Tetragonal Na2CdGeO4 from first principles

This crystal was built from K2CdGeO4 (I-4) by replacing K by Na.

Structure relaxed by PBEsol in the program VASP. Also run on that structure: rMGGAC (VASP). Relaxed separately: the hybrid HSE06 (VASP) and the machine-learned potential MACE-MPA-0.

Computing times, on virtual CPUs of a shared AMD EPYC server
Method | k-points | One run
PBEsol (VASP) | 6×6×6 | 1.9 min on 1 CPU
rMGGAC (VASP) | 6×6×6 | 7.8 min on 2 CPUs
DD-RSH-CAM (VASP) | 3×3×3 | 3.3 min on 6 CPUs
HSE06 (VASP) | 3×3×3 | 2 min on 16 CPUs
MACE-MPA-0 | n/a | under 1 s on 1 CPU
One run is the wall time to compute the 8-atom cell from scratch, at fixed geometry with those k-points, plus any analysis of its bands, orbitals and charges, which differs between methods. One run of DD-RSH-CAM (VASP) leaves out the run for its permittivity. Semilocal runs correct the energies, forces and stresses of HSE06 (VASP) for a coarse k-mesh, and a single run's time leaves them out.

The cell's proportions changed by 32% as it relaxed. rMGGAC is the meta-GGA MGGAC with a revised correlation, which also depends on the kinetic energy density. The HSE06 k-mesh is coarse, which can put its gap about 0.05 eV off.

The crystal is tetragonal, I-4 (No. 82), with a = 5.141 Å, c = 8.845 Å. Its sites are O 8g (0.211, 0.303, 0.140); Na 2a (0, 0, 0), 2d (1/2, 0, 1/4); Ge 2c (0, 1/2, 1/4); Cd 2b (0, 0, 1/2). Na has 4 O at 2.27 to 2.36 Å; Cd has 4 O at 2.18 Å; Ge has 4 O at 1.77 Å.

Band gap (eV): PBEsol gives 2.10, HSE06 gives 3.81, rMGGAC gives 2.94
Formation energy (eV/atom): PBEsol gives −1.649, HSE06 gives −1.675, MACE-MPA-0 gives −1.741
Volume per atom (Å³): PBEsol gives 14.61, HSE06 gives 14.71, MACE-MPA-0 gives 15.18
Mean static permittivity: PBEsol gives 6.9
Bulk modulus (GPa): PBEsol gives 67, MACE-MPA-0 gives 63
Harmonic-mean electron mass (m_e): PBEsol gives 0.353, rMGGAC gives 0.384
Harmonic-mean hole mass (m_e): PBEsol gives 2.85, rMGGAC gives 3.04
Long-wavelength refractive index: PBEsol gives 1.81

In PBEsol the gap is indirect; the valence edge is mainly O p; the conduction edge is mainly O s, Cd s and O p. The hybrid DD-RSH-CAM in the program VASP disagrees on the band gap, giving 5.67 eV.

At 0 K, PBEsol finds no imaginary vibration at the zone centre.